Relaxed structures: Zn5S3Se2

In Zn5S3Se2, one S atom in 9 (site 2 of 3) was replaced by Cl, Br or I. All runs used one cell of 30 atoms, in which the atoms and the lattice relaxed.

Cl substituting for S (site 2 of 3) in Zn5S3Se2 (Cm), 1 in 9, relaxed in PBEsol:
30
Lattice="0.0003 6.7531 -0.0001 5.8488 3.3768 -0.0003 -1.949 -1.1253 -15.911" pbc="T T T"
Zn 0.005 2.248 -15.819
Zn 3.899 2.257 -15.819
Zn 1.945 5.625 -15.815
S 0.006 2.246 -13.481
S 3.898 2.259 -13.481
S 1.942 5.623 -13.478
Zn 3.899 6.753 -12.946
Zn -0.002 -0.001 -12.781
Zn 1.948 3.376 -12.781
S 0.001 0 -10.428
S 1.95 3.377 -10.428
Cl 3.901 6.754 -10.407
Zn 1.793 1.217 -9.585
Zn 3.9 4.321 -9.585
Zn 0.155 4.592 -9.586
Se 1.95 1.127 -7.166
Se 0.003 4.503 -7.166
Se 3.9 4.502 -7.166
Zn 0.001 0.001 -6.257
Zn 1.951 3.377 -6.257
Zn 3.901 6.754 -6.274
S 3.901 6.754 -3.962
S 0.002 0.001 -3.946
S 1.951 3.377 -3.946
Zn 0 2.253 -3.236
Zn 1.952 5.629 -3.236
Zn 3.901 9.003 -3.237
Se -0.001 2.255 -0.778
Se 1.948 5.627 -0.778
Se 3.902 9.001 -0.778

Br substituting for S (site 2 of 3) in Zn5S3Se2 (Cm), 1 in 9, relaxed in PBEsol:
30
Lattice="0.0003 6.7696 -0.0001 5.863 3.385 -0.0002 -1.954 -1.1282 -15.9719" pbc="T T T"
Zn 0.01 2.25 -15.897
Zn 3.908 2.268 -15.897
Zn 1.944 5.635 -15.888
S 0.013 2.247 -13.556
S 3.907 2.273 -13.556
S 1.938 5.632 -13.55
Zn 3.908 6.769 -13.084
Zn -0.003 0 -12.849
Zn 1.953 3.383 -12.849
S 0.001 0 -10.475
S 1.955 3.385 -10.475
Br 3.91 6.77 -10.431
Zn 1.732 1.257 -9.582
Zn 3.909 4.256 -9.582
Zn 0.222 4.641 -9.582
Se 1.943 1.136 -7.171
Se 0.014 4.521 -7.171
Se 3.91 4.5 -7.171
Zn 0.001 0.001 -6.252
Zn 1.956 3.385 -6.252
Zn 3.91 6.77 -6.304
S 3.91 6.77 -3.985
S 0.001 0.001 -3.947
S 1.956 3.385 -3.947
Zn -0.005 2.261 -3.248
Zn 1.961 5.645 -3.248
Zn 3.911 9.02 -3.248
Se -0.003 2.265 -0.788
Se 1.951 5.639 -0.788
Se 3.915 9.019 -0.788

I substituting for S (site 2 of 3) in Zn5S3Se2 (Cm), 1 in 9, relaxed in PBEsol:
30
Lattice="0.0003 6.7926 0.0003 5.883 3.3965 0.0005 -1.9621 -1.1328 -16.0541" pbc="T T T"
Zn 0.015 2.253 -16
Zn 3.92 2.283 -16
Zn 1.942 5.649 -15.988
S 0.024 2.248 -13.655
S 3.92 2.293 -13.654
S 1.933 5.644 -13.646
Zn 3.921 6.792 -13.284
Zn -0.004 0 -12.942
Zn 1.959 3.393 -12.942
S 0 0 -10.531
S 1.961 3.396 -10.53
I 3.923 6.793 -10.483
Zn 1.651 1.311 -9.575
Zn 3.922 4.17 -9.574
Zn 0.31 4.707 -9.575
Se 1.935 1.148 -7.177
Se 0.028 4.544 -7.177
Se 3.922 4.498 -7.177
Zn 3.923 6.793 -6.338
Zn 0 0 -6.245
Zn 1.961 3.396 -6.245
S 3.923 6.793 -4.013
S 0.001 0.001 -3.948
S 1.962 3.397 -3.948
Zn -0.01 2.272 -3.263
Zn 1.973 5.667 -3.263
Zn 3.923 9.044 -3.262
Se -0.004 2.279 -0.801
Se 1.954 5.656 -0.801
Se 3.933 9.046 -0.801
